Trigonal K3HoV2O8 from first principles

The starting structure is Crystallography Open Database 4331328.

Method
VASP relaxed the atoms and the lattice in PBE+U, with PBE PAW potentials (O, K_sv, V_pv, Ho_3), a 520 eV cutoff, Gaussian smearing of 0.05 eV, U = 3.25 eV on V d and 5×5×3 k-points along the computed cell's own vectors. r2SCAN was run once at that geometry, with no U, from the same starting spins. The spins are collinear and spin–orbit coupling is left out, so no moment has an orbital part. An atom's moment is the part within a sphere round it, so the atoms' moments needn't add up to the cell's.

Computing times, on virtual CPUs of a shared server
Method | k-points | Work | Runs | Total CPU time
PBE+U (VASP) | 5×5×3 | 1 cell of 14 atoms, relaxed | 5 | 2.3 h
r2SCAN (VASP) | 5×5×3 | 1 cell of 14 atoms, fixed geometry | 1 | 17 min
A total includes any relaxation, mostly from another method's geometry, and further runs for band edges, spin states, other properties or references, whose cells and meshes can differ.

The 4f electrons of Ho are frozen in the core, as in Ho³⁺, so no computed moment includes theirs. By Hund's rules the free ion has 10 μB, from spin and orbit together, and a crystal's field can lower that. The PBE+U formation energy is against the pure elements, each relaxed by the same method but with no U on V. It includes the fitted corrections of Wang et al. (2021) that the Materials Project uses: −0.687 eV for each O and −1.700 eV for each V. In a test on known compounds, such values lay typically 0.05 eV per atom from measured enthalpies, and over 0.18 in one case of ten. It doesn't show whether the crystal is stable against other compounds.

Structure
The crystal is trigonal (P-3m1). Its 14-atom cell in POSCAR format:
K3HoV2O8
1.0
5.999 0 0
-2.9995 5.1953 0
0 0 7.6787
O K V Ho
8 3 2 1
Direct
0.6667 0.3333 0.0263
0.3333 0.6667 0.9737
0.1738 0.3477 0.6746
0.6523 0.8262 0.6746
0.1738 0.8262 0.6746
0.3477 0.1738 0.3254
0.8262 0.6523 0.3254
0.8262 0.1738 0.3254
0.6667 0.3333 0.6899
0.3333 0.6667 0.3101
0 0 0
0.6667 0.3333 0.2451
0.3333 0.6667 0.7549
0 0 0.5

Spin moments in μB, without the 4f electrons of Ho, in the same order of atoms:
PBE+U: 0.00 0.00 0.00 0.00 0.00 0.00 0.00 0.00 0.00 0.00 0.00 0.00 0.00 0.00
r2SCAN: 0.00 0.00 0.00 0.00 0.00 0.00 0.00 0.00 0.00 0.00 0.00 0.00 0.00 0.00

Results
Net spin moment of the 14-atom cell, without the 4f electrons of Ho: PBE+U gives 0.00 μB, r2SCAN gives 0.00 μB
Formation energy: PBE+U gives −2.740 eV/atom
Volume: PBE+U gives 17.09 Å³ per atom

In PBE+U the state given has no atom with a moment of 0.1 μB or more, and a gap at the computed k-points. Its spins started with sizes of 3 μB on V. The crystal was first relaxed from a start with parallel spins, and two other patterns of signs were then tried at that geometry. Both ended with much the same moments as the first. An order that wasn't tried may lie lower. The relaxation kept the symmetry of the atoms and their starting spins. Any distortions of under 0.02 Å were then averaged out.

Experiment
The measured lattice constant a is 5.8495 Å at 293 K (Kimani et al., 2012), while PBE+U gives 5.999 Å. The measured lattice constant c is 7.5737 Å at 293 K (Kimani et al., 2012), while PBE+U gives 7.679 Å.